Relaxed structures: ZnSnO3

In ZnSnO3, a fraction x of the Zn atoms was replaced by Cu. Every composition used one cell of 10 atoms with 2 of these sites, and the atoms and the lattice relaxed.

ZnCuSn2O6 (R3), spin-polarized, unstable to distortion according to a learned potential, relaxed in r2SCAN (VASP):
{"group": "R3", "cell": {"a": 5.303, "c": 14.033}, "sites": [["Cu", "3a", 0, 0, 0.8582], ["O", "9b", 0.0034, 0.699, 0.2525], ["O", "9b", 0.037, 0.3623, 0.4162], ["Sn", "3a", 0, 0, 0.3509], ["Sn", "3a", 0, 0, 0.6483], ["Zn", "3a", 0, 0, 0.1362]]}
